Relaxed structures: MgCdZnTe3

In MgCdZnTe3, one Te atom in 15 (next to 2 Mg and 2 Zn) was replaced by P, Cl or Se. All runs used one cell of 30 atoms, in which the atoms and the lattice relaxed.

P substituting for Te (next to 2 Mg and 2 Zn) in MgCdZnTe3 (Imm2), 1 in 15, relaxed in r2SCAN:
30
Lattice="-4.4578 -8.9422 0 8.9128 -4.4697 0 -2.2275 6.706 9.5514" pbc="T T T"
Cd 4.428 -8.957 0.057
Cd -0.017 -8.905 0.058
Cd 0.027 -4.455 0.057
Cd 4.472 -4.507 0.058
Cd 0 0 0.068
Te -2.227 -8.976 1.791
Te 2.204 -8.969 1.783
Te -2.229 -4.471 1.757
Te 2.251 -4.443 1.783
Te 6.682 -4.436 1.791
Zn -2.254 -6.717 3.204
Zn 2.227 -6.706 3.183
Zn -2.204 -2.226 3.204
Zn 2.507 -2.24 3.382
Zn 6.406 -2.229 3.382
Te 0.067 -2.246 4.634
P 4.456 -2.235 4.65
Te -0.067 2.246 4.634
Te -0.01 -6.741 4.663
Te 4.465 -6.671 4.663
Mg 4.461 -4.259 6.116
Mg 4.451 -0.21 6.116
Mg -4.469 -4.462 6.296
Mg 0.011 -4.48 6.296
Mg 0 0 6.282
Te -2.229 -4.471 7.931
Te 2.282 -4.476 7.891
Te -2.263 0.024 7.885
Te 2.263 -0.024 7.885
Te -2.282 4.476 7.891

P substituting for Te (next to 2 Mg and 2 Zn) in MgCdZnTe3 (Imm2), 1 in 15, relaxed in PBEsol:
30
Lattice="-4.4205 -8.87 0 8.8395 -4.4343 0 -2.2095 6.6521 9.4843" pbc="T T T"
Cd 4.393 -8.883 0.06
Cd -0.016 -8.832 0.066
Cd 4.435 -4.472 0.066
Cd 0.026 -4.421 0.06
Cd 0 0 0.075
Te -2.21 -4.435 1.741
Te -2.21 -8.905 1.777
Te 2.189 -8.899 1.767
Te 2.23 -4.406 1.767
Te 6.629 -4.399 1.777
Zn -2.234 -6.661 3.176
Zn 2.21 -6.652 3.155
Zn -2.187 -2.209 3.176
Zn 2.476 -2.223 3.342
Zn 6.363 -2.211 3.342
Te -0.009 -6.684 4.621
Te 4.428 -6.62 4.621
Te 0.069 -2.227 4.586
P 4.42 -2.217 4.595
Te -0.069 2.227 4.586
Mg 4.426 -4.221 6.068
Mg 4.414 -0.213 6.068
Mg 0 0 6.245
Mg -4.435 -4.43 6.259
Mg 0.014 -4.44 6.259
Te -2.251 0.022 7.847
Te 2.251 -0.022 7.847
Te -2.21 -4.435 7.898
Te 2.272 -4.442 7.854
Te -2.272 4.442 7.854

Cl substituting for Te (next to 2 Mg and 2 Zn) in MgCdZnTe3 (Imm2), 1 in 15, relaxed in r2SCAN:
30
Lattice="-4.5414 -9.0574 0 9.107 -4.541 0 -2.2828 6.7992 9.5766" pbc="T T T"
Cd 0.012 -9.076 0.036
Cd 4.554 -4.522 0.036
Cd 0 0 0.002
Cd 4.552 -9.065 0.097
Cd 0.013 -4.534 0.097
Te -2.271 -9.01 1.744
Te 6.836 -4.588 1.744
Te 2.268 -9.041 1.791
Te 2.297 -4.557 1.791
Te -2.271 -4.529 1.788
Zn 7.417 -2.294 2.843
Zn 1.69 -2.247 2.843
Zn -2.18 -6.768 3.228
Zn -2.362 -2.29 3.228
Zn 2.283 -6.799 3.272
Te 0.033 -6.914 4.722
Te 4.533 -6.684 4.722
Te -0.122 -2.291 4.726
Te 0.122 2.291 4.726
Cl 4.553 -2.271 5.051
Mg 0.015 -4.613 6.315
Mg -4.557 -4.445 6.315
Mg 4.563 -4.357 6.305
Mg 4.544 -0.184 6.305
Mg 0 0 6.34
Te -2.271 -4.529 7.915
Te 2.291 -4.499 7.922
Te -2.284 0.025 7.941
Te 2.284 -0.025 7.941
Te -2.291 4.499 7.922

Cl substituting for Te (next to 2 Mg and 2 Zn) in MgCdZnTe3 (Imm2), 1 in 15, relaxed in PBEsol:
30
Lattice="-4.5077 -8.9338 0 9.0386 -4.4787 0 -2.2654 6.7063 9.5325" pbc="T T T"
Cd 0.009 -8.958 0.04
Cd 4.522 -4.455 0.04
Cd 0 0 0.008
Cd 4.52 -8.944 0.102
Cd 0.011 -4.469 0.102
Te -2.255 -8.897 1.72
Te 6.786 -4.515 1.72
Te 2.247 -8.913 1.762
Te -2.254 -4.467 1.767
Te 2.284 -4.499 1.762
Zn 7.25 -2.256 2.913
Zn 1.789 -2.223 2.913
Zn -2.188 -6.684 3.211
Zn -2.32 -2.25 3.211
Zn 2.265 -6.706 3.26
Te 0.022 -6.824 4.671
Te 4.508 -6.589 4.671
Te -0.103 -2.261 4.692
Te 0.103 2.261 4.692
Cl 4.519 -2.239 4.951
Mg 0.017 -4.558 6.29
Mg -4.525 -4.375 6.29
Mg 4.53 -4.291 6.269
Mg 4.509 -0.188 6.269
Mg 0 0 6.328
Te -2.254 -4.467 7.883
Te 2.279 -4.438 7.893
Te -2.274 0.024 7.917
Te 2.274 -0.024 7.917
Te -2.279 4.438 7.893

Se substituting for Te (next to 2 Mg and 2 Zn) in MgCdZnTe3 (Imm2), 1 in 15, relaxed in r2SCAN:
30
Lattice="-4.4744 -8.9455 0 8.9485 -4.4726 0 -2.237 6.7091 9.5816" pbc="T T T"
Cd -0.022 -8.913 0.041
Cd 4.496 -4.505 0.041
Cd 4.454 -8.967 0.082
Cd 0.02 -4.451 0.082
Cd 0 0 0.062
Te -2.233 -8.964 1.785
Te 2.202 -8.954 1.779
Te -2.237 -4.473 1.771
Te 2.272 -4.465 1.779
Te 6.707 -4.454 1.785
Zn -2.262 -6.711 3.221
Zn 2.237 -6.709 3.221
Zn -2.213 -2.234 3.221
Zn 2.346 -2.243 3.271
Zn 6.603 -2.23 3.271
Se 4.474 -2.236 4.646
Te -0.013 -6.756 4.68
Te 4.487 -6.662 4.68
Te 0.049 -2.253 4.678
Te -0.049 2.253 4.678
Mg 4.48 -4.321 6.204
Mg 4.468 -0.152 6.204
Mg 0.009 -4.502 6.326
Mg -4.484 -4.443 6.326
Mg 0 0 6.319
Te -2.237 -4.473 7.947
Te 2.279 -4.47 7.918
Te -2.264 0.039 7.915
Te 2.264 -0.039 7.915
Te -2.279 4.47 7.918

Se substituting for Te (next to 2 Mg and 2 Zn) in MgCdZnTe3 (Imm2), 1 in 15, relaxed in PBEsol:
30
Lattice="-4.439 -8.876 0 8.8777 -4.4378 0 -2.2193 6.6569 9.5167" pbc="T T T"
Cd -0.022 -8.843 0.047
Cd 4.461 -4.47 0.047
Cd 4.419 -8.897 0.087
Cd 0.019 -4.417 0.087
Cd 0 0 0.068
Te -2.217 -8.893 1.769
Te 2.185 -8.882 1.762
Te -2.22 -4.438 1.756
Te 2.253 -4.431 1.762
Te 6.655 -4.421 1.769
Zn -2.246 -6.658 3.193
Zn 2.219 -6.657 3.192
Zn -2.193 -2.218 3.193
Zn 2.326 -2.226 3.238
Zn 6.552 -2.212 3.238
Te -0.014 -6.702 4.636
Te 4.452 -6.611 4.636
Te 0.05 -2.237 4.633
Se 4.439 -2.219 4.592
Te -0.05 2.237 4.633
Mg 4.445 -4.285 6.161
Mg 4.433 -0.153 6.161
Mg 0.01 -4.468 6.289
Mg -4.449 -4.408 6.289
Mg 0 0 6.28
Te -2.219 -4.438 7.914
Te 2.265 -4.436 7.884
Te -2.248 0.039 7.88
Te 2.248 -0.039 7.88
Te -2.265 4.436 7.884
